Relaxed structures: Ca5Pt4

In Ca5Pt4, every Ca atom was replaced by Sr or Y. Each began in the structure of Ca5Pt4, and the atoms and the lattice relaxed within its symmetry.

Sr5Pt4 (C2/m), relaxed in PBEsol (VASP) (doubtful: the result may have an error that comes from the set-up or the analysis):
{"group": "C2/m", "cell": {"a": 11.103, "b": 4.175, "c": 11.39, "beta": 105.86}, "sites": [["Pt", "4i", 0.0088, 0.5, 0.8041], ["Pt", "4i", 0.0992, 0.5, 0.6037], ["Sr", "2a", 0, 0, 0], ["Sr", "4i", 0.1142, 0, 0.4004], ["Sr", "4i", 0.2194, 0, 0.7945]]}

Sr5Pt4 (C2/m), held on the lattice of Ca5Pt4, relaxed in r2SCAN (VASP):
{"group": "C2/m", "cell": {"a": 10.597, "b": 4.317, "c": 10.205, "beta": 112.28}, "sites": [["Pt", "4i", 0.0596, 0.5, 0.843], ["Pt", "4i", 0.1192, 0.5, 0.6134], ["Sr", "2a", 0, 0, 0], ["Sr", "4i", 0.1027, 0, 0.3951], ["Sr", "4i", 0.2468, 0.5, 0.1749]]}

Sr5Pt4 (C2/m), held on the lattice of Ca5Pt4, relaxed in PBEsol (VASP):
{"group": "C2/m", "cell": {"a": 10.43, "b": 4.314, "c": 10.064, "beta": 111.98}, "sites": [["Pt", "4i", 0.0602, 0.5, 0.8457], ["Pt", "4i", 0.1178, 0.5, 0.6137], ["Sr", "2a", 0, 0, 0], ["Sr", "4i", 0.103, 0, 0.3944], ["Sr", "4i", 0.247, 0.5, 0.1755]]}
